Relaxed structures: HfZrO4

A uniaxial stress strained HfZrO4 along [010]. Positive strain is tensile. Indices refer to the conventional cell of the ordered crystal (Pc). The atoms and the rest of the lattice relaxed, so that the only stress is the imposed one.

HfZrO4 (Pc), -2% uniaxial strain along [010], relaxed in PBE (GPAW):
{"group": "Pc", "cell": {"a": 5.135, "b": 4.974, "c": 5.333, "beta": 90.24}, "sites": [["Hf", "2a", 0.759, 0.2693, 0.0352], ["O", "2a", 0.0076, 0.4614, 0.7709], ["O", "2a", 0.1191, 0.0696, 0.1306], ["O", "2a", 0.5088, 0.4586, 0.7316], ["O", "2a", 0.6199, 0.0692, 0.3642], ["Zr", "2a", 0.2596, 0.2669, 0.4675]]}

HfZrO4 (Pc), -1% uniaxial strain along [010], relaxed in PBE (GPAW):
{"group": "Pc", "cell": {"a": 5.121, "b": 5.025, "c": 5.316, "beta": 90.25}, "sites": [["Hf", "2a", 0.7594, 0.2686, 0.0343], ["O", "2a", 0.0088, 0.4633, 0.7715], ["O", "2a", 0.1175, 0.0684, 0.1314], ["O", "2a", 0.5101, 0.4603, 0.7312], ["O", "2a", 0.6182, 0.0679, 0.3633], ["Zr", "2a", 0.26, 0.266, 0.4684]]}

HfZrO4 (Pc), +1% uniaxial strain along [010], relaxed in PBE (GPAW):
{"group": "Pc", "cell": {"a": 5.096, "b": 5.127, "c": 5.283, "beta": 90.26}, "sites": [["Hf", "2a", 0.7599, 0.2673, 0.0327], ["O", "2a", 0.0108, 0.4666, 0.7727], ["O", "2a", 0.115, 0.0667, 0.1325], ["O", "2a", 0.5122, 0.4633, 0.7302], ["O", "2a", 0.6154, 0.0659, 0.3618], ["Zr", "2a", 0.2607, 0.2643, 0.4701]]}

HfZrO4 (Pc), +2% uniaxial strain along [010], relaxed in PBE (GPAW):
{"group": "Pc", "cell": {"a": 5.084, "b": 5.178, "c": 5.268, "beta": 90.27}, "sites": [["Hf", "2a", 0.76, 0.2668, 0.032], ["O", "2a", 0.0116, 0.4681, 0.7733], ["O", "2a", 0.1141, 0.0663, 0.1327], ["O", "2a", 0.5129, 0.4645, 0.7298], ["O", "2a", 0.6145, 0.0653, 0.3613], ["Zr", "2a", 0.2609, 0.2636, 0.4709]]}

HfZrO4 (Pc), +2% uniaxial strain along [010], other dimensions held, relaxed in PBE (GPAW):
{"group": "Pc", "cell": {"a": 5.109, "b": 5.178, "c": 5.298, "beta": 90.27}, "sites": [["Hf", "2a", 0.7612, 0.2666, 0.0323], ["O", "2a", 0.0117, 0.4702, 0.7764], ["O", "2a", 0.1124, 0.0641, 0.1336], ["O", "2a", 0.5134, 0.4654, 0.7273], ["O", "2a", 0.6129, 0.0634, 0.3597], ["Zr", "2a", 0.2623, 0.263, 0.4707]]}
